Relaxed structures: Sc3TaO7

In Sc3TaO7, every Sc atom was replaced by Al, Y, La or Lu. Each began in the structure of Sc3TaO7, and the atoms and the lattice relaxed within its symmetry.

Y3TaO7 (C2221), relaxed in PBEsol (VASP):
{"group": "C222_1", "cell": {"a": 7.468, "b": 10.438, "c": 7.398}, "sites": [["O", "4b", 0, 0.0692, 0.75], ["O", "4b", 0, 0.3608, 0.75], ["O", "4b", 0, 0.3712, 0.25], ["O", "8c", 0.1808, 0.1289, 0.4556], ["O", "8c", 0.2065, 0.1231, 0.0239], ["Ta", "4a", 0.0013, 0, 0.5], ["Y", "4a", 0.033, 0.5, 0.5], ["Y", "8c", 0.2323, 0.2319, 0.741]]}

La3TaO7 (C2221), relaxed in PBEsol (VASP):
{"group": "C222_1", "cell": {"a": 7.663, "b": 10.984, "c": 7.779}, "sites": [["La", "4a", 0.0042, 0.5, 0.5], ["La", "8c", 0.234, 0.2333, 0.7488], ["O", "4b", 0, 0.0512, 0.75], ["O", "4b", 0, 0.3672, 0.75], ["O", "4b", 0, 0.3716, 0.25], ["O", "8c", 0.1886, 0.1222, 0.4719], ["O", "8c", 0.1926, 0.1213, 0.0258], ["Ta", "4a", 0, 0, 0.5]]}

Lu3TaO7 (C2221), relaxed in PBEsol (VASP):
{"group": "C222_1", "cell": {"a": 7.419, "b": 10.305, "c": 7.296}, "sites": [["Lu", "4a", 0.0391, 0.5, 0.5], ["Lu", "8c", 0.2316, 0.2318, 0.7396], ["O", "4b", 0, 0.0739, 0.75], ["O", "4b", 0, 0.3602, 0.75], ["O", "4b", 0, 0.3708, 0.25], ["O", "8c", 0.1797, 0.1306, 0.451], ["O", "8c", 0.2084, 0.1239, 0.0244], ["Ta", "4a", 0.0023, 0, 0.5]]}

Y3TaO7 (Cmcm), held on the lattice of Sc3TaO7, relaxed in PBEsol (VASP):
{"group": "Cmcm", "cell": {"a": 7.205, "b": 9.99, "c": 7.065}, "sites": [["O", "4c", 0, 0.0766, 0.75], ["O", "4c", 0, 0.3639, 0.75], ["O", "4c", 0, 0.3665, 0.25], ["O", "16h", 0.2032, 0.1242, 0.0355], ["Ta", "4a", 0, 0, 0], ["Y", "4b", 0, 0.5, 0], ["Y", "8g", 0.2315, 0.2297, 0.75]]}
